Relaxed structures: MgSiO3

Films of MgSiO3 with (11-20) faces were cut to different thicknesses. Each has the bulk's composition, and bare surfaces. The in-plane lattice was held at the bulk's, and all atoms relaxed.

The (11-20) surface of MgSiO3 (R-3), 4.7 Å film, relaxed in LDA:
20
Lattice="7.0348 0.0001 0 -0.7521 5.1792 0 0 0 17.1968" pbc="T T F"
O 0.929 3.165 6.522
O 6.196 0.477 6.726
O 3.489 4.237 6.917
Mg 5.958 3.775 6.975
Mg 0.767 1.37 7.458
Si 1.896 4.106 7.478
Si 4.753 0.567 7.56
O 2.893 0.69 7.729
O 5.091 2.286 7.976
O 0.236 4.578 8.337
O 2.153 3.191 8.86
O 5.085 0.304 9.221
O 0.249 1.9 9.467
Si 5.423 2.023 9.636
Mg 2.375 1.219 9.739
Si 0.494 3.663 9.719
Mg 3.466 3.994 10.222
O 5.935 3.532 10.279
O 3.98 2.112 10.471
O 1.46 4.604 10.675

The (11-20) surface of MgSiO3 (R-3), 7.1 Å film, relaxed in LDA:
30
Lattice="7.0348 0.0001 0 -0.7521 5.1792 0 0 0 19.5473" pbc="T T F"
O 1.225 3.08 6.464
O 6.067 0.67 6.621
O 3.518 4.278 6.952
Mg 0.74 1.378 7.195
Mg 5.549 3.9 7.273
Si 4.672 0.686 7.522
Si 1.907 4.105 7.489
O 2.854 0.715 7.696
O 4.932 2.272 8.245
O 0.2 4.402 8.267
O 5.29 0.105 8.999
O 2.237 3.427 9.028
O 0.317 1.888 9.161
Mg 2.3 1.457 9.57
Si 5.731 1.596 9.784
Si 0.552 3.584 9.763
Mg 3.983 3.722 9.977
O 5.965 3.292 10.387
O 4.046 1.752 10.52
O 0.993 5.074 10.548
O 6.082 0.778 11.28
O 1.351 2.908 11.302
O 3.429 4.464 11.852
Si 1.611 4.494 12.025
Si 4.376 1.074 12.058
Mg 0.733 1.279 12.275
Mg 5.543 3.801 12.352
O 2.764 0.901 12.596
O 0.215 4.509 12.927
O 5.058 2.099 13.084

The (11-20) surface of MgSiO3 (R-3), 9.4 Å film, relaxed in LDA:
40
Lattice="7.0348 0.0001 0 -0.7521 5.1792 0 0 0 21.8979" pbc="T T F"
O 1.144 3.17 6.45
O 6.068 0.709 6.63
O 3.513 4.302 6.964
Mg 0.743 1.44 7.206
Mg 5.607 3.933 7.255
Si 4.674 0.708 7.537
Si 1.885 4.148 7.491
O 2.854 0.748 7.71
O 4.913 2.311 8.262
O 0.218 4.454 8.32
O 5.309 0.132 9.005
O 2.216 3.402 8.985
O 0.296 1.88 9.144
Mg 2.264 1.391 9.654
Si 5.725 1.619 9.798
Si 0.575 3.572 9.782
Mg 3.99 3.636 9.785
O 5.972 3.313 10.359
O 4.054 1.719 10.563
O 1.003 4.995 10.703
O 1.386 2.774 11.195
O 6.122 0.871 11.335
O 3.452 4.456 11.539
Si 4.451 0.971 12.1
Mg 5.434 4.133 12.113
Si 1.815 4.197 12.116
Mg 0.877 1.199 12.244
O 2.845 0.709 12.754
O 4.867 2.458 12.893
O 0.174 4.367 12.913
O 5.263 0.279 13.635
O 2.171 3.315 13.578
O 0.287 1.842 14.188
Si 5.503 1.882 14.361
Si 0.505 3.621 14.406
Mg 3.817 3.836 14.643
Mg 2.398 1.149 14.692
O 5.911 3.467 14.934
O 4.108 1.881 15.268
O 1.245 4.599 15.448
